Relaxed structures: Ti4Ir3

Films of Ti4Ir3 were cut with (0001) or (10-10) faces. Each has the bulk's composition, and bare surfaces. The in-plane lattice was held at the bulk's, and all atoms relaxed.

The (0001) surface of Ti4Ir3 (P63/m), 11.0 Å film, relaxed in r2SCAN:
35
Lattice="7.5169 0 0 -3.7584 6.5098 0 0 0 21.8373" pbc="T T F"
Ti 1.823 0.111 6.401
Ti 6.509 1.523 6.401
Ti 2.943 4.875 6.401
Ir 0.972 3.039 6.563
Ir -1.613 4.148 6.563
Ir 0.64 5.832 6.563
Ti 3.758 2.17 6.749
Ti 0.817 1.635 8.645
Ti -2.751 4.984 8.645
Ti 1.934 6.4 8.645
Ir 3.097 0.65 8.716
Ir 5.406 2.357 8.716
Ir 2.773 3.503 8.716
Ti 0 4.34 8.731
Ti 1.801 0.1 10.919
Ti 6.53 1.51 10.919
Ti 3.758 2.17 10.919
Ir 0.981 3.038 10.919
Ir -1.618 4.141 10.919
Ti 2.945 4.9 10.919
Ir 0.637 5.84 10.919
Ir 3.097 0.65 13.121
Ir 5.406 2.357 13.121
Ir 2.773 3.503 13.121
Ti 0 4.34 13.107
Ti 0.817 1.635 13.192
Ti -2.751 4.984 13.192
Ti 1.934 6.4 13.192
Ti 3.758 2.17 15.088
Ir 0.972 3.039 15.274
Ir -1.613 4.148 15.274
Ir 0.64 5.832 15.274
Ti 1.823 0.111 15.436
Ti 6.509 1.523 15.436
Ti 2.943 4.875 15.436

The (0001) surface of Ti4Ir3 (P63/m), 11.0 Å film, relaxed in PBEsol:
35
Lattice="7.4524 0 0 -3.7262 6.4539 0 0 0 21.8373" pbc="T T F"
Ti 1.804 0.118 6.419
Ti 6.448 1.503 6.419
Ti 2.927 4.833 6.419
Ir 0.977 3.02 6.575
Ir -1.599 4.098 6.575
Ir 0.622 5.79 6.575
Ti 3.726 2.151 6.743
Ir 3.081 0.642 8.724
Ti 0.796 1.615 8.655
Ir 5.356 2.348 8.724
Ir 2.741 3.464 8.724
Ti 0 4.303 8.733
Ti -2.726 4.957 8.655
Ti 1.929 6.336 8.655
Ti 1.777 0.109 10.919
Ti 6.469 1.484 10.919
Ti 3.726 2.151 10.919
Ir 0.977 3.015 10.919
Ir -1.604 4.101 10.919
Ti 2.932 4.86 10.919
Ir 0.627 5.793 10.919
Ir 3.081 0.642 13.113
Ir 5.356 2.348 13.113
Ir 2.741 3.464 13.113
Ti 0 4.303 13.104
Ti 0.796 1.615 13.183
Ti -2.726 4.957 13.183
Ti 1.929 6.336 13.183
Ti 3.726 2.151 15.094
Ir 0.977 3.02 15.262
Ir -1.599 4.098 15.262
Ir 0.622 5.79 15.262
Ti 1.804 0.118 15.418
Ti 6.448 1.503 15.418
Ti 2.927 4.833 15.418

The (10-10) surface of Ti4Ir3 (P63/m), 12.9 Å film, relaxed in r2SCAN:
28
Lattice="7.5169 0 0 0 4.4336 0 0 0 25.6797" pbc="T T F"
Ti 5.526 3.325 6.65
Ir 4.4 1.108 7.165
Ti 1.06 3.325 7.796
Ti 6.718 1.108 8.022
Ir 2.088 1.108 8.627
Ti 3.735 3.325 8.673
Ir 6.518 3.325 9.329
Ir 4.761 1.108 9.87
Ir 1.564 3.325 10.415
Ti 7.506 1.108 10.712
Ti 2.726 1.108 11.233
Ti 4.579 3.325 11.292
Ir 6.887 3.325 12.169
Ti 5.583 1.108 12.78
Ti 1.933 3.325 12.9
Ir 0.63 1.108 13.51
Ti 2.938 1.108 14.388
Ti 4.791 3.325 14.447
Ti 0.011 3.325 14.967
Ir 5.952 1.108 15.265
Ir 2.756 3.325 15.81
Ir 0.999 1.108 16.35
Ti 3.782 1.108 17.007
Ir 5.429 3.325 17.053
Ti 0.799 3.325 17.657
Ti 6.457 1.108 17.883
Ir 3.117 3.325 18.514
Ti 1.991 1.108 19.03

The (10-10) surface of Ti4Ir3 (P63/m), 12.9 Å film, relaxed in PBEsol:
28
Lattice="7.4524 0 0 0 4.4187 0 0 0 25.6797" pbc="T T F"
Ti 5.497 3.314 6.708
Ir 4.363 1.105 7.211
Ti 1.04 3.314 7.826
Ti 6.675 1.105 8.058
Ir 2.066 1.105 8.669
Ti 3.706 3.314 8.691
Ir 6.455 3.314 9.373
Ir 4.725 1.105 9.889
Ir 1.55 3.314 10.429
Ti 7.437 1.105 10.728
Ti 2.7 1.105 11.262
Ti 4.523 3.314 11.305
Ir 6.832 3.314 12.18
Ti 5.521 1.105 12.771
Ti 1.931 3.314 12.909
Ir 0.62 1.105 13.5
Ti 2.929 1.105 14.374
Ti 4.753 3.314 14.417
Ti 0.015 3.314 14.951
Ir 5.902 1.105 15.251
Ir 2.727 3.314 15.791
Ir 0.998 1.105 16.307
Ti 3.747 1.105 16.988
Ir 5.386 3.314 17.01
Ti 0.778 3.314 17.621
Ti 6.412 1.105 17.854
Ir 3.09 3.314 18.469
Ti 1.955 1.105 18.972
